Trigonal Fe7SnAl4 from first principles

This crystal was modelled from Fe7GaAl4 (P-3m1) by replacing Ga by Sn.

We optimised the atoms and lattice with plane-wave r2SCAN in our DFT code, keeping the symmetry. For comparison we relaxed it with the hybrid HSE06 (our DFT code) and PBEsol (our DFT code).

Computing times, on virtual CPUs of a shared Intel Xeon server
Method | k-points | One run
r2SCAN (our DFT code) | 9×9×3 | 3.7 min on 1 CPU
r2SCAN (VASP) | 9×9×3 | not given
PBEsol (our DFT code) | 9×9×3 | 2.1 min on 1 CPU
HLE17 (VASP) | 9×9×3 | not given
r2SCAN (our DFT code, second run) | 9×9×3 | 93 s on 2 CPUs
HISS (our DFT code) | 9×9×3 | 2.2 min on 16 CPUs
HSE06 (our DFT code) | 9×9×3 | 9.2 min on 16 CPUs
PBEsol+DMFT (w2dynamics) | 10×10×4 | not given
One run is the wall time to compute the 12-atom cell from scratch, at fixed geometry with those k-points, plus any analysis of its bands, orbitals and charges, which differs between methods. DMFT's k-points and times are for primitive cells, which can have fewer atoms, and one run covers its bands and all the iterations of its loop.

r2SCAN tends to overstate a metal's moments. HSE06 tends to make a metal's bands too wide and its moments too large, so a GGA is often nearer to measurement. The density of states is a broadened average over interpolated bands, and can be 20% or more from the value at the Fermi level itself. Bulk Fe7SnAl4 was computed with parallel spins. At its relaxed geometry under PBEsol, the lower of two antiparallel starts ends within 15 meV per magnetic atom, so the true order is left open. That test may not hold for r2SCAN, which finds much larger moments.

The crystal is trigonal (P-3m1). Its primitive cell in POSCAR format:
Fe7SnAl4
1.0
4.1838 0 0
-2.0919 3.6233 0
0 0 10.4025
Al Fe Sn
4 7 1
Direct
0.3333 0.6667 0.6703
0.6667 0.3333 0.3297
0.3333 0.6667 0.9244
0.6667 0.3333 0.0756
0 0 0
0 0 0.2307
0 0 0.7693
0.3333 0.6667 0.1779
0.6667 0.3333 0.8221
0.3333 0.6667 0.4074
0.6667 0.3333 0.5926
0 0 0.5

Property | Method and value
Formation energy (eV/atom) | r2SCAN gives −0.086, HSE06 gives −0.064, PBEsol gives −0.164
Spin moment per atom (μB) | r2SCAN gives 1.37, HSE06 gives 1.53, PBEsol gives 0.99
Volume per atom (Å³) | r2SCAN gives 13.14, HSE06 gives 13.71, PBEsol gives 12.42
Density of states within 0.4 eV of E_F (states/eV per atom) | r2SCAN gives 0.63, HSE06 gives 0.27, PBEsol gives 0.81

It has no band gap in r2SCAN, and the states at the Fermi level are mainly Fe d. It has none in HISS or HSE06 either. Dynamical mean-field theory (PBEsol+DMFT in w2dynamics; U = 6.6 eV and J = 0.82 eV on Fe d) describes the paramagnet at 600 K. Such results depend on U and J. The paramagnet is a bad metal, in which d electrons of Fe scatter too strongly to form quasiparticles, so it has no mass enhancement. It has unscreened d moments of up to 1.7 μB.

At 0 K, the machine-learned potential MACE-MPA-0 finds no imaginary vibration in a supercell of 48 atoms.